Relaxed structures: CdTe

In CdTe, one Te atom in 18 was replaced by P or As. All runs used one cell of 36 atoms, in which the atoms and the lattice relaxed.

P substituting for Te in CdTe (P63mc), 1 in 18, relaxed in r2SCAN (VASP):
{"group": "R3m", "cell": {"a": 13.796, "c": 22.673}, "sites": [["Cd", "3a", 0, 0, 0.2223], ["Cd", "3a", 0, 0, 0.5552], ["Cd", "3a", 0, 0, 0.9032], ["Cd", "9b", 0.1984, 0.0992, 0.0514], ["Cd", "9b", 0.2213, 0.4425, 0.0544], ["Cd", "9b", 0.2222, 0.4443, 0.3902], ["Cd", "18c", 0.0001, 0.3344, 0.5559], ["P", "3a", 0, 0, 0.014], ["Te", "3a", 0, 0, 0.3471], ["Te", "3a", 0, 0, 0.6801], ["Te", "9b", 0.2179, 0.1089, 0.8484], ["Te", "9b", 0.2216, 0.1108, 0.178], ["Te", "9b", 0.2219, 0.4439, 0.1799], ["Te", "18c", 0.004, 0.3348, 0.6809]]}

P substituting for Te in CdTe (P63mc), 1 in 18, relaxed in PBE (VASP):
{"group": "R3m", "cell": {"a": 13.925, "c": 22.874}, "sites": [["Cd", "3a", 0, 0, 0.2223], ["Cd", "3a", 0, 0, 0.5551], ["Cd", "3a", 0, 0, 0.9032], ["Cd", "9b", 0.1983, 0.0992, 0.0514], ["Cd", "9b", 0.2213, 0.4425, 0.0544], ["Cd", "9b", 0.2222, 0.4443, 0.3902], ["Cd", "18c", 0.001, 0.3333, 0.8892], ["P", "3a", 0, 0, 0.014], ["Te", "3a", 0, 0, 0.3472], ["Te", "3a", 0, 0, 0.6802], ["Te", "9b", 0.218, 0.109, 0.8485], ["Te", "9b", 0.2215, 0.1108, 0.1781], ["Te", "9b", 0.2219, 0.4439, 0.1799], ["Te", "18c", 0.004, 0.3349, 0.681]]}

As substituting for Te in CdTe (P63mc), 1 in 18, relaxed in r2SCAN (VASP):
{"group": "R3m", "cell": {"a": 13.824, "c": 22.715}, "sites": [["As", "3a", 0, 0, 0.0139], ["Cd", "3a", 0, 0, 0.2222], ["Cd", "3a", 0, 0, 0.5551], ["Cd", "3a", 0, 0, 0.8997], ["Cd", "9b", 0.2042, 0.1021, 0.0528], ["Cd", "9b", 0.2215, 0.443, 0.0546], ["Cd", "9b", 0.2221, 0.4443, 0.3897], ["Cd", "18c", 0.0003, 0.3341, 0.5559], ["Te", "3a", 0, 0, 0.3471], ["Te", "3a", 0, 0, 0.68], ["Te", "9b", 0.2191, 0.1096, 0.8478], ["Te", "9b", 0.222, 0.444, 0.18], ["Te", "9b", 0.2221, 0.1111, 0.179], ["Te", "18c", 0.0029, 0.3343, 0.6808]]}
